Computed properties of NbSnC2 (R3m)

NbSnC2 was modelled from NbSiC2 (R3m; itself made from SiC by substitution) by replacing Si by Sn.

Method
Structure relaxed by PBEsol in the program VASP. Relaxed separately: the machine-learned potential PET-OMAD-S.

Computing times, on virtual CPUs of a shared server
Method | k-points | One run
PBEsol (VASP) | 14×14×14 | 2.7 min on 1 CPU
PET-OMAD-S | n/a | under 1 s on 1 CPU
One run is the wall time to compute the 4-atom cell from scratch, at fixed geometry with those k-points, plus any analysis of its bands, orbitals and charges, which differs between methods.

The formation energy's elemental references include diamond-cubic C. The plasma energy is the unscreened one, from the bands' slopes on the Fermi surface, which was sampled on a fine grid of its own, and not on the k-mesh. It is not the plasmon's energy, which is shifted by transitions between bands. Among metals that have been measured, Drude fits to optical data mostly come within 10% of such values for simple and noble metals. They are up to about 40% lower for transition metals and their compounds, and lower still for strongly correlated ones. The mean over directions is a root mean square. The product ρλ of resistivity and mean free path follows from the Fermi surface alone, which was sampled on a fine grid of its own, and not on the k-mesh. It assumes one mean free path λ for all electrons, and gives neither ρ nor λ by itself. The smaller it is, the less resistivity a thin film's or wire's surfaces add. As a guide to real films it is rough: among metals that have been measured, fits to resistivity against thickness match it for some, and are larger for most, at times tenfold. The mean over directions is a harmonic one, and can be far from the value in any one direction: here the values in the basal plane and along c differ by a factor of up to 1.8.

Structure
The crystal is trigonal (R3m). Its primitive cell in POSCAR format:
NbSnC2
1.0
-3.4498 0 0
1.7249 -2.9876 0
1.7249 0.9959 5.8311
C Sn Nb
2 1 1
Direct
0.011 0.0055 0.0164
0.9904 0.4952 0.4856
0.2507 0.6254 0.8761
0.2479 0.1239 0.3718

Properties
Property | PBEsol | PET-OMAD-S
Formation energy (eV/atom) | 0.548 | 0.539
Volume per atom (Å³) | 15.03 | 14.99
Drude plasma energy (mean over directions), in eV | 3.82 | n/a
Resistivity times mean free path, ρλ (mean over directions), in 10⁻¹⁶ Ω m² | 18.0 | n/a

It has no band gap in PBEsol, and the states at the Fermi level are mainly Nb d.

Stability
At 0 K, PET-OMAD-S finds no imaginary vibration in a supercell of 16 atoms. In PBEsol it is unstable against its elements.